Relaxed structures: YAg

In YAg, every Y atom was replaced by Li or Mg. Each began in the structure of YAg, and the atoms and the lattice relaxed within its symmetry.

YAg (Pm-3m), relaxed in LAK (VASP):
{"group": "Pm-3m", "cell": {"a": 3.706}, "sites": [["Ag", "1a", 0, 0, 0], ["Y", "1b", 0.5, 0.5, 0.5]]}

LiAg (Pm-3m), relaxed in LAK (VASP):
{"group": "Pm-3m", "cell": {"a": 3.22}, "sites": [["Ag", "1a", 0, 0, 0], ["Li", "1b", 0.5, 0.5, 0.5]]}

MgAg (Pm-3m), held on the lattice of YAg, relaxed in PBEsol (Quantum ESPRESSO):
{"group": "Pm-3m", "cell": {"a": 3.584}, "sites": [["Ag", "1a", 0, 0, 0], ["Mg", "1b", 0.5, 0.5, 0.5]]}

MgAg (Pm-3m), held on the lattice of YAg, relaxed in LAK (VASP):
{"group": "Pm-3m", "cell": {"a": 3.706}, "sites": [["Ag", "1a", 0, 0, 0], ["Mg", "1b", 0.5, 0.5, 0.5]]}
